Pd6CuAuIn2 (P-1)

Pd6CuAuIn2 was derived from Pd3CuSn (C2/c) by replacing Sn by In, then making a 2 + 2 superlattice of Cu and Au (001) planes (on the ordered crystal's own axes).

The geometry is from r2SCAN (our DFT code, 500 eV cutoff) under symmetry constraints. Values from the hybrid HSE06 (our DFT code) and PBEsol (our DFT code) follow a separate relaxation.

Computing times, on virtual CPUs of a shared AMD EPYC server
Method | k-points | One run
r2SCAN (our DFT code) | 7×7×3 | 2 min on 4 CPUs
r2SCAN (VASP) | 7×7×3 | not given
PBEsol (our DFT code) | 7×7×3 | 2.8 min on 2 CPUs
HSE06 (our DFT code) | 7×7×3 | 2 min on 16 CPUs
One run is the wall time to compute the 20-atom cell from scratch, at fixed geometry with those k-points, plus any analysis of its bands, orbitals and charges, which differs between methods.

HSE06 tends to make a metal's bands too wide and its moments too large, so a GGA is often nearer to measurement. The density of states is a broadened average over interpolated bands, and can be 20% or more from the value at the Fermi level itself. The k-mesh alone can make changes of about 3% in the density of states, so its trend here is hardly resolved.

data_Pd6CuAuIn2
_symmetry_space_group_name_H-M 'P-1'
_symmetry_Int_Tables_number 2
_cell_length_a 4.737
_cell_length_b 7.62
_cell_length_c 9.48
_cell_angle_alpha 85.6
_cell_angle_beta 75.76
_cell_angle_gamma 71.94
loop_
_atom_site_label
_atom_site_fract_x
_atom_site_fract_y
_atom_site_fract_z
Au1 0.1439 0.7047 0.3755
Cu1 0.8549 0.288 0.124
Pd1 0.9491 0.1013 0.3682
Pd2 0.051 0.8986 0.1195
Pd3 0.2486 0.5059 0.6332
Pd4 0.2476 0.4999 0.1183
Pd5 0.4514 0.1025 0.6253
Pd6 0.4453 0.1088 0.1242
In1 0.3544 0.2956 0.3723
In2 0.6502 0.7039 0.1231

Formation energy (eV/atom): r2SCAN gives −0.388, HSE06 gives −0.506, PBEsol gives −0.355
Volume per atom (Å³): r2SCAN gives 15.77, HSE06 gives 15.86, PBEsol gives 15.42
Density of states within 0.4 eV of E_F (states/eV per atom): r2SCAN gives 0.38, HSE06 gives 0.28, PBEsol gives 0.44

It has no band gap in r2SCAN. It has none in HSE06 either.

At 0 K, the machine-learned potential MACE-MPA-0 finds no imaginary vibration in a supercell of 80 atoms.